Relaxed structures: MoWS4

Biaxial strain was applied to a sheet of MoWS4 in its plane. Positive strain is tensile. Only the atoms relaxed in the strained cells.

A sheet of MoWS4, +3% biaxial strain in its plane, relaxed in PBEsol (GPAW):
6
Lattice="3.2379 0 0 0 5.6086 0 0 0 16.1393" pbc="T T F"
S 1.619 0.931 6.538
S 0 3.742 6.539
Mo 0 1.863 8.07
W 1.619 4.68 8.07
S 1.619 0.931 9.601
S 0 3.742 9.601

A sheet of MoWS4, +6% biaxial strain in its plane, relaxed in PBEsol (GPAW):
6
Lattice="3.3322 0 0 0 5.7719 0 0 0 16.1393" pbc="T T F"
S 1.666 0.954 6.567
S 0 3.854 6.568
Mo 0 1.916 8.07
W 1.666 4.818 8.07
S 1.666 0.954 9.573
S 0 3.854 9.571
